IrRh4Al5 (P4/m)

The starting structure is that of RhAl (Pm-3m), with 1/5 of the Rh replaced by Ir in one ordered arrangement.

Method
PBEsol: plane-wave DFT (VASP), gave the structure
PET-OMat-S: machine-learned potential, relaxed for itself

Computing times, on virtual CPUs of a shared server
Method | k-points | One run
PBEsol (VASP) | 5×5×11 | 2.1 min on 1 CPU
r2SCAN (VASP) | 5×5×11 | 2.9 min on 2 CPUs
PET-OMat-S | n/a | under 1 s on 1 CPU
One run is the wall time to compute the 10-atom cell from scratch, at fixed geometry with those k-points, plus any analysis of its bands, orbitals and charges, which differs between methods.

The density of states is a broadened average over interpolated bands, and can be 20% or more from the value at the Fermi level itself.

Properties
Formation energy (eV/atom): PBEsol gives −1.065, PET-OMat-S gives −1.060
Volume per atom (Å³): PBEsol gives 13.18, PET-OMat-S gives 13.55
Bulk modulus (GPa): PET-OMat-S gives 196
Density of states at E_F (states/eV per atom): PBEsol gives 0.27

It has no band gap in PBEsol.

Stability
At 0 K, PET-OMat-S finds no imaginary vibration in a supercell of 20 atoms.

Structure
The crystal is tetragonal (P4/m). Its primitive cell in extended XYZ format, in Å:
10
Lattice="6.6536 0 0 0 6.6536 0 0 0 2.9767" pbc="T T T"
Al 5.988 2.008 0
Al 0.666 4.646 0
Al 2.008 0.666 0
Al 3.327 3.327 0
Al 4.646 5.988 0
Rh 5.319 3.995 1.488
Rh 1.335 2.659 1.488
Rh 2.659 5.319 1.488
Rh 3.995 1.335 1.488
Ir 0 0 1.488